Tetragonal K2LiOCl from first principles

This crystal was derived from Na2LiOCl (P4/mmm) by replacing Na by K.

Method
VASP relaxed the cell in r2SCAN, with PBE PAW potentials (Li_sv, O, Cl, K_sv), a 520 eV cutoff, Gaussian smearing of 0.02 eV. That geometry also served for the hybrid HSE06 (VASP).

Computing times, on virtual CPUs of a shared Intel Xeon server
Method | k-points | One run
r2SCAN (VASP) | 5×5×7 | not given
rSCAN (Quantum ESPRESSO) | 5×5×7 | 3.6 min on 2 CPUs
MS0 (VASP) | 5×5×7 | not given
HSE06 (VASP) | 3×3×4 | not given
HSE12s (VASP) | 3×3×4 | not given
One run is the wall time to compute the 5-atom cell from scratch, at fixed geometry with those k-points, plus any analysis of its bands, orbitals and charges, which differs between methods.

For the thermal conductivity, force constants were fitted to randomly displaced supercells, with k-meshes of their own, for the phonons' Boltzmann equation with three-phonon, four-phonon and isotope scattering. The crystal is perfect, ordered and at its 0 K volume, and conduction and scattering by electrons are left out. With r2SCAN or PBEsol, half of about 90 measured crystals came within a fifth and nine in ten within a factor of 2, not counting the softest and most anharmonic, for which no value is given. Heat that tunnels between modes is added, by Wigner's formula. Where no program gave Born charges under r2SCAN, PBEsol's were used, which in eleven tests changed a value by up to 4%. A random alloy can conduct several times less than an ordered one, and tens of times less if its masses differ widely. A learned potential lacks long-range dipole forces, and is typically 10 to 25% from DFT.

Structure
The crystal is tetragonal (P4/mmm). Its primitive cell in JSON:
{"lattice_angstrom": [[5.3716, 0.0, 0.0], [0.0, 5.3716, 0.0], [0.0, 0.0, 3.6671]], "species": ["Li", "O", "K", "K", "Cl"], "fractional": [[0.0, 0.0, 0.0], [0.0, 0.0, 0.5], [0.0, 0.5, 0.5], [0.5, 0.0, 0.5], [0.5, 0.5, 0.0]]}

Properties
Property | Method and value
Band gap (eV) | r2SCAN gives 2.82, HSE06 gives 3.70
Formation energy (eV/atom) | r2SCAN gives −1.784
Volume per atom (Å³) | r2SCAN gives 21.16
Mean lattice thermal conductivity at 300 K (W/(m K)) | r2SCAN gives 4.74

In r2SCAN the gap is indirect; the valence edge is mainly O p. LDA in the program GPAW disagrees on the volume per atom, giving 19.61 Å³.

Stability
At 0 K, PBEsol in the program VASP finds no imaginary vibration at the zone centre.